Relaxed structures: Ag3In

In Ag3In, one In atom in 8 was replaced by Cd or Pb. All runs used one cell of 32 atoms, in which the atoms and the lattice relaxed.

Pb substituting for In in Ag3In (Pm-3m), 1 in 8, relaxed in PBEsol (VASP):
{"group": "Pm-3m", "cell": {"a": 8.31}, "sites": [["Ag", "12i", 0, 0.254, 0.254], ["Ag", "12j", 0.2505, 0.2505, 0.5], ["In", "1b", 0.5, 0.5, 0.5], ["In", "3c", 0, 0.5, 0.5], ["In", "3d", 0, 0, 0.5], ["Pb", "1a", 0, 0, 0]]}
